Zn2AsBr (R-3m)

The starting structure is that of SnTe (Fm-3m), with Sn replaced by Zn and Te replaced by equal parts of As and Br in one ordered arrangement.

Method
VASP relaxed the cell in r2SCAN, with PBE PAW potentials (Zn, As, Br), a 450 eV cutoff, Gaussian smearing of 0.1 eV. A copy was also relaxed with PBE (VASP) and the machine-learned potential MACE-MPA-0.

Computing times, on virtual CPUs of a shared server
Method | k-points | One run
r2SCAN (VASP) | 10×10×10 | not given
r2SCAN (GPAW) | 10×10×10 | 3.2 min on 8 CPUs
PBE (VASP) | 10×10×10 | not given
rSCAN (GPAW) | 10×10×10 | 13 min on 2 CPUs
MACE-MPA-0 | n/a | under 1 s on 1 CPU
One run is the wall time to compute the 4-atom cell from scratch, at fixed geometry with those k-points, plus any analysis of its bands, orbitals and charges, which differs between methods.

A machine-learned potential finds that this structure, once disturbed, distorts and gains at least 83 meV per atom. The density of states is a broadened average over interpolated bands, and can be 20% or more from the value at the Fermi level itself. The formation energy's elemental references include the Br2 molecule. The Fermi velocity is from interpolated bands, which at times puts it 10 to 20% too low.

Structure
Trigonal, R-3m (No. 166, hexagonal axes), with a = 3.852 Å, c = 19.148 Å
Zn 6c (0, 0, 0.2308)
As 3b (0, 0, 1/2)
Br 3a (0, 0, 0)

Properties
Property | Method and value
Formation energy (eV/atom) | r2SCAN gives −0.356, PBE gives −0.252, MACE-MPA-0 gives −0.284
Volume per atom (Å³) | r2SCAN gives 20.50, PBE gives 21.25, MACE-MPA-0 gives 21.10
Density of states at E_F (states/eV per atom) | r2SCAN gives 0.17, PBE gives 0.20
Highest phonon at Γ (cm⁻¹) | MACE-MPA-0 gives 152
Mean Fermi velocity (10⁵ m/s) | r2SCAN gives 7.0, PBE gives 7.0

It has no band gap in r2SCAN, and the states at the Fermi level are mainly As p and Zn s.

Stability
At 0 K, local-orbital PBE in the program SIESTA finds it unstable, with imaginary vibration at the zone centre (down to 33i cm⁻¹).